RbKIn2P2O (I4mm)

This crystal was built from RbKSc2As2O (I4mm) by replacing As by P, then replacing Sc by In.

How was it computed?
r2SCAN: meta-GGA DFT (VASP), gave the structure
PBEsol: plane-wave DFT (VASP), relaxed for itself
RPA@r2SCAN: random-phase approximation (VASP), at the r2SCAN geometry

Computing times, on virtual CPUs of a shared AMD EPYC server
Method | k-points | One run
r2SCAN (VASP) | 9×9×9 | 3.3 min on 4 CPUs
PBEsol (VASP) | 9×9×9 | 3 min on 2 CPUs
HSE06 (VASP) | 5×5×5 | 19 min on 16 CPUs
RPA@r2SCAN (VASP) | n/a | 3 h on 16 CPUs
One run is the wall time to compute the 7-atom cell from scratch, at fixed geometry with those k-points, plus any analysis of its bands, orbitals and charges, which differs between methods. The RPA's time for a cell covers about twenty starts of its program, on the primitive cell and several k-meshes, which count as one run.

The formation energy's elemental references include orthorhombic P. The RPA's numerical error is about 5 meV per atom in a crystal with a clear gap and 15 in one without, or at times three times that, so it doesn't resolve smaller differences. The density of states is a broadened average over interpolated bands, and can be 20% or more from the value at the Fermi level itself.

Where are the atoms?
The crystal is tetragonal (I4mm). Its primitive cell in extended XYZ format, in Å:
7
Lattice="0 -4.4844 0 -4.4844 0 0 2.2422 -2.2422 -8.385" pbc="T T T"
O -2.242 -2.242 -5.262
K -2.242 -2.242 -2.471
In -2.242 -4.484 -5.293
In 0 -2.242 -5.293
P 0 -4.484 -7.034
P 0 -4.484 -3.533
Rb -2.242 -2.242 -8.278

What does the calculation predict?
Property | r2SCAN | PBEsol | RPA@r2SCAN
Formation energy (eV/atom) | −0.671 | −0.546 | −0.647
Volume per atom (Å³) | 24.09 | 23.68 | n/a
Density of states at E_F (states/eV per atom) | 0.36 | 0.39 | n/a

It has no band gap in r2SCAN, and the states at the Fermi level are mainly P p. The machine-learned potential SevenNet-0 has no result, as it relaxes the parent to another structure.